Orthorhombic Sc2Zn5Ga from first principles

This crystal was derived from Sc2Zn5In (Amm2) by replacing In by Ga.

How was it computed?
VASP relaxed the cell in r2SCAN, with PBE PAW potentials (Sc_sv, Zn, Ga_d), a 450 eV cutoff, Gaussian smearing of 0.1 eV. A copy was also relaxed with PBEsol (VASP) and the machine-learned potential MACE-MPA-0.

Computing times, on virtual CPUs of a shared Intel Xeon server
Method | k-points | One run
r2SCAN (VASP) | 9×8×8 | 3.6 min on 8 CPUs
PBEsol (VASP) | 9×8×8 | 4.3 min on 1 CPU
MACE-MPA-0 | n/a | under 1 s on 1 CPU
One run is the wall time to compute the 8-atom cell from scratch, at fixed geometry with those k-points, plus any analysis of its bands, orbitals and charges, which differs between methods.

The density of states is a broadened average over interpolated bands, and can be 20% or more from the value at the Fermi level itself.

Where are the atoms?
The crystal is orthorhombic (Amm2). Its primitive cell in extended XYZ format, in Å:
8
Lattice="4.3294 0 0 0 2.881 5.2059 0 -2.881 5.2059" pbc="T T T"
Sc 0 0 0.16
Sc 2.165 0 6.935
Zn 0 0 5.117
Zn 0 1.439 2.781
Zn 0 -1.439 2.781
Zn 2.165 -1.391 4.336
Zn 2.165 1.391 4.336
Ga 2.165 0 1.915

What does the calculation predict?
Method | Formation energy (eV/atom) | Volume per atom (Å³) | Bulk modulus (GPa) | Density of states at E_F (states/eV per atom)
r2SCAN | −0.369 | 16.23 | n/a | 0.44
PBEsol | −0.360 | 15.86 | n/a | 0.45
MACE-MPA-0 | −0.350 | 16.58 | 70 | n/a

It has no band gap in r2SCAN, and the states at the Fermi level are mainly Sc d and Zn p.

What is known of its stability?
At 0 K, MACE-MPA-0 finds no imaginary vibration in a supercell of 64 atoms.